Relaxed structures: SrPd4Ag

In SrPd4Ag, one Sr atom in 4 was replaced by Ca, Zr or Ba. All runs used one cell of 24 atoms, in which the atoms and the lattice relaxed.

SrPd4Ag (F-43m), relaxed in r2SCAN+SOC:
{"group": "F-43m", "cell": {"a": 7.618}, "sites": [["Ag", "4c", 0.25, 0.25, 0.25], ["Pd", "16e", 0.1245, 0.1245, 0.6245], ["Sr", "4a", 0, 0, 0]]}

Ca substituting for Sr in SrPd4Ag (F-43m), 1 in 4, relaxed in r2SCAN:
{"group": "P-43m", "cell": {"a": 7.591}, "sites": [["Ag", "4e", 0.2438, 0.2438, 0.2438], ["Ca", "1a", 0, 0, 0], ["Pd", "4e", 0.3751, 0.3751, 0.6249], ["Pd", "12i", 0.1233, 0.1233, 0.6268], ["Sr", "3c", 0, 0.5, 0.5]]}

Ca substituting for Sr in SrPd4Ag (F-43m), 1 in 4, relaxed in PBEsol:
{"group": "P-43m", "cell": {"a": 7.517}, "sites": [["Ag", "4e", 0.2448, 0.2448, 0.2448], ["Ca", "1a", 0, 0, 0], ["Pd", "4e", 0.3752, 0.3752, 0.6248], ["Pd", "12i", 0.1234, 0.1234, 0.6266], ["Sr", "3c", 0, 0.5, 0.5]]}

Ca substituting for Sr in SrPd4Ag (F-43m), 1 in 4, relaxed in r2SCAN+SOC:
{"group": "P-43m", "cell": {"a": 7.591}, "sites": [["Ag", "4e", 0.2439, 0.2439, 0.2439], ["Ca", "1a", 0, 0, 0], ["Pd", "4e", 0.3751, 0.3751, 0.6249], ["Pd", "12i", 0.1233, 0.1233, 0.6268], ["Sr", "3c", 0, 0.5, 0.5]]}

Ca substituting for Sr in SrPd4Ag (F-43m), 1 in 4, relaxed in HSE06:
{"group": "P-43m", "cell": {"a": 7.619}, "sites": [["Ag", "4e", 0.244, 0.244, 0.244], ["Ca", "1a", 0, 0, 0], ["Pd", "4e", 0.3751, 0.3751, 0.6249], ["Pd", "12i", 0.1233, 0.1233, 0.6266], ["Sr", "3c", 0, 0.5, 0.5]]}

Zr substituting for Sr in SrPd4Ag (F-43m), 1 in 4, relaxed in r2SCAN:
{"group": "P-43m", "cell": {"a": 7.56}, "sites": [["Ag", "4e", 0.2382, 0.2382, 0.2382], ["Pd", "4e", 0.3747, 0.3747, 0.6253], ["Pd", "12i", 0.1207, 0.1207, 0.6319], ["Sr", "3c", 0, 0.5, 0.5], ["Zr", "1a", 0, 0, 0]]}

Zr substituting for Sr in SrPd4Ag (F-43m), 1 in 4, relaxed in PBEsol:
{"group": "P-43m", "cell": {"a": 7.487}, "sites": [["Ag", "4e", 0.239, 0.239, 0.239], ["Pd", "4e", 0.3748, 0.3748, 0.6252], ["Pd", "12i", 0.121, 0.121, 0.6314], ["Sr", "3c", 0, 0.5, 0.5], ["Zr", "1a", 0, 0, 0]]}

Zr substituting for Sr in SrPd4Ag (F-43m), 1 in 4, relaxed in r2SCAN+SOC:
{"group": "P-43m", "cell": {"a": 7.56}, "sites": [["Ag", "4e", 0.2382, 0.2382, 0.2382], ["Pd", "4e", 0.3747, 0.3747, 0.6253], ["Pd", "12i", 0.1207, 0.1207, 0.6319], ["Sr", "3c", 0, 0.5, 0.5], ["Zr", "1a", 0, 0, 0]]}

Zr substituting for Sr in SrPd4Ag (F-43m), 1 in 4, relaxed in HSE06:
{"group": "P-43m", "cell": {"a": 7.582}, "sites": [["Ag", "4e", 0.2388, 0.2388, 0.2388], ["Pd", "4e", 0.3744, 0.3744, 0.6256], ["Pd", "12i", 0.1203, 0.1203, 0.6327], ["Sr", "3c", 0, 0.5, 0.5], ["Zr", "1a", 0, 0, 0]]}

Ba substituting for Sr in SrPd4Ag (F-43m), 1 in 4, relaxed in r2SCAN:
{"group": "P-43m", "cell": {"a": 7.652}, "sites": [["Ag", "4e", 0.257, 0.257, 0.257], ["Ba", "1a", 0, 0, 0], ["Pd", "4e", 0.376, 0.376, 0.624], ["Pd", "12i", 0.1258, 0.1258, 0.6222], ["Sr", "3c", 0, 0.5, 0.5]]}

Ba substituting for Sr in SrPd4Ag (F-43m), 1 in 4, relaxed in PBEsol:
{"group": "P-43m", "cell": {"a": 7.57}, "sites": [["Ag", "4e", 0.2558, 0.2558, 0.2558], ["Ba", "1a", 0, 0, 0], ["Pd", "4e", 0.3759, 0.3759, 0.6241], ["Pd", "12i", 0.1256, 0.1256, 0.6227], ["Sr", "3c", 0, 0.5, 0.5]]}

Ba substituting for Sr in SrPd4Ag (F-43m), 1 in 4, relaxed in r2SCAN+SOC:
{"group": "P-43m", "cell": {"a": 7.652}, "sites": [["Ag", "4e", 0.2572, 0.2572, 0.2572], ["Ba", "1a", 0, 0, 0], ["Pd", "4e", 0.376, 0.376, 0.624], ["Pd", "12i", 0.1259, 0.1259, 0.6221], ["Sr", "3c", 0, 0.5, 0.5]]}

Ba substituting for Sr in SrPd4Ag (F-43m), 1 in 4, relaxed in HSE06:
{"group": "P-43m", "cell": {"a": 7.68}, "sites": [["Ag", "4e", 0.2572, 0.2572, 0.2572], ["Ba", "1a", 0, 0, 0], ["Pd", "4e", 0.376, 0.376, 0.624], ["Pd", "12i", 0.1257, 0.1257, 0.6225], ["Sr", "3c", 0, 0.5, 0.5]]}
